Crystal record: Sc4InGaN2 (P-6m2)

The starting structure is a calculated one from the Open Quantum Materials Database.

Method
The geometry is from PBEsol (our DFT code, 420 eV cutoff) under symmetry constraints. Values from the hybrid HSE06 (our DFT code), the machine-learned potential MACE-MPA-0 and r2SCAN (our DFT code) follow a separate relaxation.

Computing times, on virtual CPUs of a shared AMD EPYC server
Method | k-points | One run
PBEsol (our DFT code) | 13×13×3 | 37 s on 1 CPU
r2SCAN (our DFT code) | 13×13×3 | 36 s on 1 CPU
HSE06 (our DFT code) | 11×11×3 | 55 s on 6 CPUs
RPA@PBEsol (VASP) | n/a | not given
MACE-MPA-0 | n/a | under 1 s on 1 CPU
One run is the wall time to compute the 8-atom cell from scratch, at fixed geometry with those k-points, plus any analysis of its bands, orbitals and charges, which differs between methods. The RPA's time for a cell covers about twenty starts of its program, on the primitive cell and several k-meshes, which count as one run.

HSE06 tends to make a metal's bands too wide and its moments too large, so a GGA is often nearer to measurement. The density of states is a broadened average over interpolated bands, and can be 20% or more from the value at the Fermi level itself.

Structure
Hexagonal, P-6m2 (No. 187), with a = 3.213 Å, c = 14.369 Å
N 2h (1/3, 2/3, 0.2570)
Sc 2i (2/3, 1/3, 0.3425), 2g (0, 0, 0.1750)
Ga 1b (0, 0, 1/2)
In 1e (2/3, 1/3, 0)

Properties
Property | Method and value
Formation energy (eV/atom) | PBEsol gives −1.302, HSE06 gives −1.307, MACE-MPA-0 gives −1.213, r2SCAN gives −1.357
Volume per atom (Å³) | PBEsol gives 16.06, HSE06 gives 16.40, MACE-MPA-0 gives 16.64, r2SCAN gives 16.44
Bulk modulus (GPa) | PBEsol gives 112, MACE-MPA-0 gives 95, r2SCAN gives 113
Density of states at E_F (states/eV per atom) | PBEsol gives 0.52, HSE06 gives 0.41, r2SCAN gives 0.50
Shear modulus (GPa) | PBEsol gives 77, MACE-MPA-0 gives 61, r2SCAN gives 79
Debye temperature from elasticity (K) | PBEsol gives 507, MACE-MPA-0 gives 457, r2SCAN gives 517
Highest phonon at Γ (cm⁻¹) | PBEsol gives 469, MACE-MPA-0 gives 414, r2SCAN gives 460

It has no band gap in PBEsol, and the states at the Fermi level are mainly Sc d. It has none in HSE06 either.

Stability
At 0 K, PBEsol finds no imaginary vibration at the zone centre. The RPA's numerical error is about 5 meV per atom in a crystal with a clear gap and 15 in one without (40 in a magnetic metal), or at times three times that, so it doesn't resolve smaller differences. In RPA@PBEsol (VASP), at the PBEsol geometry and so with some strain energy, this crystal's formation energy from the elements is −1.251 eV/atom.